Relaxed structures: Be2Ge

Biaxial strain was applied to Be2Ge in the (110) plane. Positive strain is tensile. The atoms and the rest of the lattice relaxed, so that the only stress is the imposed one.

Be2Ge (Fm-3m), +0.75% biaxial strain in the (110) plane, relaxed in PBEsol (VASP):
{"group": "Immm", "cell": {"a": 3.756, "b": 3.8, "c": 5.374}, "sites": [["Be", "4j", 0, 0.5, 0.2485], ["Ge", "2a", 0, 0, 0]]}

Be2Ge (Fm-3m), +0.75% biaxial strain in the (110) plane, relaxed in PBE (GPAW):
{"group": "Immm", "cell": {"a": 3.798, "b": 3.842, "c": 5.434}, "sites": [["Be", "4j", 0, 0.5, 0.2484], ["Ge", "2a", 0, 0, 0]]}

Be2Ge (Fm-3m), +1.5% biaxial strain in the (110) plane, relaxed in PBEsol (VASP):
{"group": "Immm", "cell": {"a": 3.744, "b": 3.828, "c": 5.414}, "sites": [["Be", "4j", 0, 0.5, 0.2472], ["Ge", "2a", 0, 0, 0]]}

Be2Ge (Fm-3m), +1.5% biaxial strain in the (110) plane, relaxed in PBE (GPAW):
{"group": "Immm", "cell": {"a": 3.785, "b": 3.871, "c": 5.474}, "sites": [["Be", "4j", 0, 0.5, 0.247], ["Ge", "2a", 0, 0, 0]]}

Be2Ge (Fm-3m), +2.25% biaxial strain in the (110) plane, relaxed in PBEsol (VASP):
{"group": "Immm", "cell": {"a": 3.733, "b": 3.856, "c": 5.454}, "sites": [["Be", "4j", 0, 0.5, 0.2458], ["Ge", "2a", 0, 0, 0]]}

Be2Ge (Fm-3m), +2.25% biaxial strain in the (110) plane, relaxed in PBE (GPAW):
{"group": "Immm", "cell": {"a": 3.773, "b": 3.899, "c": 5.515}, "sites": [["Be", "4j", 0, 0.5, 0.2457], ["Ge", "2a", 0, 0, 0]]}

Be2Ge (Fm-3m), +2.25% biaxial strain in the (110) plane, relaxed in r2SCAN (our DFT code):
{"group": "Immm", "cell": {"a": 3.758, "b": 3.873, "c": 5.478}, "sites": [["Be", "4j", 0, 0.5, 0.2472], ["Ge", "2a", 0, 0, 0]]}

Be2Ge (Fm-3m), +2.25% biaxial strain in the (110) plane, other dimensions held, relaxed in PBEsol (VASP):
{"group": "Immm", "cell": {"a": 3.771, "b": 3.856, "c": 5.454}, "sites": [["Be", "4j", 0, 0.5, 0.2473], ["Ge", "2a", 0, 0, 0]]}

Be2Ge (Fm-3m), +2.25% biaxial strain in the (110) plane, other dimensions held, relaxed in PBE (GPAW):
{"group": "Immm", "cell": {"a": 3.814, "b": 3.899, "c": 5.515}, "sites": [["Be", "4j", 0, 0.5, 0.2472], ["Ge", "2a", 0, 0, 0]]}
